Relaxed structures: Fe3Sn2

Biaxial strain was applied to Fe3Sn2 in the (0001) plane. Positive strain is tensile. The atoms and the rest of the lattice relaxed, so that the only stress is the imposed one.

Fe3Sn2 (R-3m), -3% biaxial strain in the (0001) plane, spin-polarized, relaxed in PBEsol (VASP):
{"group": "R-3m", "cell": {"a": 5.091, "c": 19.766}, "sites": [["Fe", "18h", 0.0091, 0.5045, 0.1138], ["Sn", "6c", 0, 0, 0.1043], ["Sn", "6c", 0, 0, 0.3316]]}

Fe3Sn2 (R-3m), -1.5% biaxial strain in the (0001) plane, spin-polarized, relaxed in PBEsol (VASP):
{"group": "R-3m", "cell": {"a": 5.169, "c": 19.603}, "sites": [["Fe", "18h", 0.0113, 0.5056, 0.1137], ["Sn", "6c", 0, 0, 0.1047], ["Sn", "6c", 0, 0, 0.3312]]}

Fe3Sn2 (R-3m), +1.5% biaxial strain in the (0001) plane, spin-polarized, relaxed in PBEsol (VASP):
{"group": "R-3m", "cell": {"a": 5.327, "c": 19.268}, "sites": [["Fe", "18h", 0.0169, 0.5085, 0.1137], ["Sn", "6c", 0, 0, 0.1055], ["Sn", "6c", 0, 0, 0.3303]]}

Fe3Sn2 (R-3m), +3% biaxial strain in the (0001) plane, spin-polarized, relaxed in PBEsol (VASP):
{"group": "R-3m", "cell": {"a": 5.405, "c": 19.079}, "sites": [["Fe", "18h", 0.0202, 0.5101, 0.1138], ["Sn", "6c", 0, 0, 0.1056], ["Sn", "6c", 0, 0, 0.3297]]}

Fe3Sn2 (R-3m), +3% biaxial strain in the (0001) plane, other dimensions held, spin-polarized, relaxed in PBEsol (VASP):
{"group": "R-3m", "cell": {"a": 5.405, "c": 19.437}, "sites": [["Fe", "18h", 0.0221, 0.5111, 0.1135], ["Sn", "6c", 0, 0, 0.1081], ["Sn", "6c", 0, 0, 0.3294]]}
